Relaxed structures: Ti2GaAl

A uniaxial stress strained Ti2GaAl along [010]. Positive strain is tensile. Indices refer to the conventional cell of the ordered crystal (Cmmm). On the tetragonal axes of the simpler crystal in which Al and Ga aren't told apart, [010] is of the type <001>. The atoms and the rest of the lattice relaxed, so that the only stress is the imposed one.

Ti2GaAl (Cmmm), relaxed in PBEsol (VASP):
{"group": "Cmmm", "cell": {"a": 5.548, "b": 7.977, "c": 2.789}, "sites": [["Al", "2b", 0, 0.5, 0], ["Ga", "2a", 0, 0, 0], ["Ti", "4f", 0.25, 0.25, 0.5]]}

Ti2GaAl (Cmmm), relaxed in r2SCAN (VASP):
{"group": "Cmmm", "cell": {"a": 5.583, "b": 8.04, "c": 2.806}, "sites": [["Al", "2b", 0, 0.5, 0], ["Ga", "2a", 0, 0, 0], ["Ti", "4f", 0.25, 0.25, 0.5]]}

Ti2GaAl (Cmmm), -0.75% uniaxial strain along [010], relaxed in PBE (GPAW):
{"group": "Cmmm", "cell": {"a": 5.644, "b": 8.001, "c": 2.83}, "sites": [["Al", "2b", 0, 0.5, 0], ["Ga", "2a", 0, 0, 0], ["Ti", "4f", 0.25, 0.25, 0.5]]}

Ti2GaAl (Cmmm), -0.75% uniaxial strain along [010], relaxed in PBEsol (VASP):
{"group": "Cmmm", "cell": {"a": 5.563, "b": 7.919, "c": 2.796}, "sites": [["Al", "2b", 0, 0.5, 0], ["Ga", "2a", 0, 0, 0], ["Ti", "4f", 0.25, 0.25, 0.5]]}

Ti2GaAl (Cmmm), +0.75% uniaxial strain along [010], relaxed in PBE (GPAW):
{"group": "Cmmm", "cell": {"a": 5.616, "b": 8.122, "c": 2.817}, "sites": [["Al", "2b", 0, 0.5, 0], ["Ga", "2a", 0, 0, 0], ["Ti", "4f", 0.25, 0.25, 0.5]]}

Ti2GaAl (Cmmm), +0.75% uniaxial strain along [010], relaxed in PBEsol (VASP):
{"group": "Cmmm", "cell": {"a": 5.534, "b": 8.038, "c": 2.782}, "sites": [["Al", "2b", 0, 0.5, 0], ["Ga", "2a", 0, 0, 0], ["Ti", "4f", 0.25, 0.25, 0.5]]}

Ti2GaAl (Cmmm), +1.5% uniaxial strain along [010], relaxed in PBE (GPAW):
{"group": "Cmmm", "cell": {"a": 5.602, "b": 8.182, "c": 2.811}, "sites": [["Al", "2b", 0, 0.5, 0], ["Ga", "2a", 0, 0, 0], ["Ti", "4f", 0.25, 0.25, 0.5]]}

Ti2GaAl (Cmmm), +1.5% uniaxial strain along [010], relaxed in PBEsol (VASP):
{"group": "Cmmm", "cell": {"a": 5.52, "b": 8.098, "c": 2.775}, "sites": [["Al", "2b", 0, 0.5, 0], ["Ga", "2a", 0, 0, 0], ["Ti", "4f", 0.25, 0.25, 0.5]]}

Ti2GaAl (Cmmm), +1.5% uniaxial strain along [010], relaxed in r2SCAN (VASP):
{"group": "Cmmm", "cell": {"a": 5.558, "b": 8.161, "c": 2.793}, "sites": [["Al", "2b", 0, 0.5, 0], ["Ga", "2a", 0, 0, 0], ["Ti", "4f", 0.25, 0.25, 0.5]]}

Ti2GaAl (Cmmm), +1.5% uniaxial strain along [010], other dimensions held, relaxed in PBE (GPAW):
{"group": "Cmmm", "cell": {"a": 5.63, "b": 8.182, "c": 2.824}, "sites": [["Al", "2b", 0, 0.5, 0], ["Ga", "2a", 0, 0, 0], ["Ti", "4f", 0.25, 0.25, 0.5]]}

Ti2GaAl (Cmmm), +1.5% uniaxial strain along [010], other dimensions held, relaxed in PBEsol (VASP):
{"group": "Cmmm", "cell": {"a": 5.548, "b": 8.098, "c": 2.789}, "sites": [["Al", "2b", 0, 0.5, 0], ["Ga", "2a", 0, 0, 0], ["Ti", "4f", 0.25, 0.25, 0.5]]}
